Relaxed structures: CoTe2

One point defect at a time was put into CoTe2: Te vacancy; C interstitial; H interstitial. The perfect cell has 24 atoms. Its lattice was held, and the atoms relaxed.

A neutral Te vacancy in CoTe2 (Pnnm), 24-atom cell, relaxed in PBEsol:
23
Lattice="-5.2609 6.1899 0 -5.2609 -6.1899 0 -5.2609 0 7.7241" pbc="T T T"
Te -6.321 -2.344 0
Co -0.2 -0.207 0
Co -5.251 0.012 0
Te -4.065 2.236 0
Te -6.587 3.846 0
Te -6.664 -5.303 1.887
Co -7.93 -3.06 1.928
Te -3.819 -0.894 1.938
Te -9.144 -0.828 1.858
Te -6.711 0.888 1.902
Co -7.772 3.139 2.056
Te -6.437 -2.196 3.807
Co -5.254 0.022 3.85
Te -9.313 2.251 3.831
Te -9.313 -3.939 3.893
Co -10.515 0.022 3.874
Te -6.437 3.994 3.918
Co -7.772 -3.051 5.669
Te -9.08 -0.894 5.787
Te -11.972 0.888 5.823
Te -6.664 0.886 5.837
Co -7.93 3.13 5.796
Te -9.144 5.362 5.866

A neutral Te vacancy in CoTe2 (Pnnm), 24-atom cell, relaxed in r2SCAN:
23
Lattice="-5.3349 6.2791 0 -5.3349 -6.2791 0 -5.3349 0 7.7922" pbc="T T T"
Te -6.412 -2.371 0
Co -0.216 -0.235 0
Co -5.324 0.025 0
Te -4.142 2.281 0
Te -6.669 3.888 0
Te -6.771 -5.401 1.898
Co -8.041 -3.103 1.939
Te -9.271 -0.83 1.87
Te -6.82 0.897 1.922
Te -3.858 -0.895 1.955
Co -7.868 3.19 2.084
Te -6.51 -2.241 3.84
Te -9.454 -3.981 3.935
Co -10.661 0.019 3.903
Co -5.327 0.019 3.89
Te -9.454 2.298 3.858
Te -6.51 4.038 3.952
Co -7.868 -3.089 5.708
Te -9.192 -0.895 5.838
Te -12.155 0.897 5.87
Te -6.771 0.879 5.895
Co -8.041 3.176 5.853
Te -9.271 5.449 5.922

A neutral C interstitial in CoTe2 (Pnnm), 24-atom cell, relaxed in PBEsol:
25
Lattice="-5.2609 6.1899 0 -5.2609 -6.1899 0 -5.2609 0 7.7241" pbc="T T T"
Co -5.255 -6.159 0.011
Te -4.094 -3.978 0.024
Te -6.684 -5.287 1.949
Co -7.963 -3.079 1.949
C -4.275 -3.018 1.949
Te -9.139 -0.872 1.949
Te -3.933 -0.912 1.949
Te -6.677 0.809 1.949
Co -7.626 3.048 1.949
Te -9.343 -3.971 3.916
Te -6.577 -2.207 3.915
Co -10.516 0.031 3.888
Co -5.314 -0.004 3.902
Te -9.355 2.212 3.874
Te -6.442 3.993 3.919
Co -7.941 -3.047 5.845
Te -9.126 -0.836 5.825
Te -11.974 0.896 5.812
Te -6.713 0.896 5.811
Co -7.941 3.143 5.777
Te -9.126 5.354 5.798
Te -11.838 -2.208 7.707
Co -10.575 -0.004 7.721
Te -9.343 2.219 7.707
Te -11.703 3.993 7.704

A neutral C interstitial in CoTe2 (Pnnm), 24-atom cell, relaxed in r2SCAN:
25
Lattice="-5.3349 6.2791 0 -5.3349 -6.2791 0 -5.3349 0 7.7922" pbc="T T T"
Co -10.653 0.037 0.028
Te -4.127 -4.019 0.077
Te -6.783 -5.369 1.966
Co -8.088 -3.126 1.966
C -4.234 -2.99 1.966
Te -9.254 -0.89 1.966
Te -4.033 -0.894 1.966
Te -6.772 0.773 1.966
Co -7.681 3 1.966
Co -10.653 0.037 3.905
Co -5.419 -0.008 3.945
Te -9.461 2.26 3.856
Te -6.524 4.036 3.936
Te -9.499 -4.02 3.963
Te -6.681 -2.249 3.964
Te -12.159 0.903 5.848
Co -8.068 3.203 5.82
Te -9.252 5.446 5.847
Co -8.068 -3.076 5.906
Te -9.252 -0.833 5.878
Te -6.824 0.903 5.877
Te -12.016 -2.249 7.761
Co -10.754 -0.008 7.78
Te -9.499 2.26 7.762
Te -11.859 4.036 7.789

A neutral H interstitial in CoTe2 (Pnnm), 24-atom cell, relaxed in PBEsol:
25
Lattice="-5.2609 6.1899 0 -5.2609 -6.1899 0 -5.2609 0 7.7241" pbc="T T T"
Te -4.1 -3.827 0.018
Te -6.554 -2.168 0.018
H -8.879 0.041 0.018
Co -5.334 0.048 0.018
Co -10.371 0.052 0.018
Te -4.098 2.261 0.018
Te -6.483 4.012 0.018
Te -6.698 -5.287 1.946
Te -3.881 -0.809 1.933
Co -7.928 3.143 1.945
Co -7.928 -3.076 1.956
Te -6.741 0.914 1.953
Te -9.145 -0.879 2.064
Co -5.321 0.043 3.848
Te -9.349 -3.931 3.883
Te -6.509 -2.199 3.876
Co -10.582 0.043 3.912
Te -9.349 2.259 3.878
Te -6.509 3.99 3.884
Te -9.145 5.311 5.697
Co -7.928 -3.047 5.815
Te -9.142 -0.809 5.828
Te -12.002 0.914 5.808
Te -6.698 0.903 5.814
Co -7.928 3.114 5.804

A neutral H interstitial in CoTe2 (Pnnm), 24-atom cell, relaxed in r2SCAN:
25
Lattice="-5.3349 6.2791 0 -5.3349 -6.2791 0 -5.3349 0 7.7922" pbc="T T T"
Te -4.163 -3.88 0.018
Te -6.631 -2.211 0.018
H -9.016 0.038 0.018
Co -10.478 0.063 0.018
Co -5.411 0.051 0.018
Te -4.173 2.307 0.018
Te -6.566 4.055 0.018
Te -6.808 -5.37 1.963
Co -8.043 -3.117 1.979
Te -3.928 -0.813 1.95
Te -6.846 0.917 1.974
Co -8.036 3.181 1.964
Te -9.262 -0.878 2.081
Te -9.494 -3.977 3.916
Te -6.59 -2.241 3.909
Co -10.732 0.043 3.946
Co -5.397 0.043 3.883
Te -9.494 2.302 3.913
Te -6.59 4.039 3.919
Te -9.262 5.401 5.747
Co -8.043 3.162 5.849
Co -8.036 -3.098 5.865
Te -9.263 -0.813 5.879
Te -12.181 0.917 5.855
Te -6.808 0.909 5.865
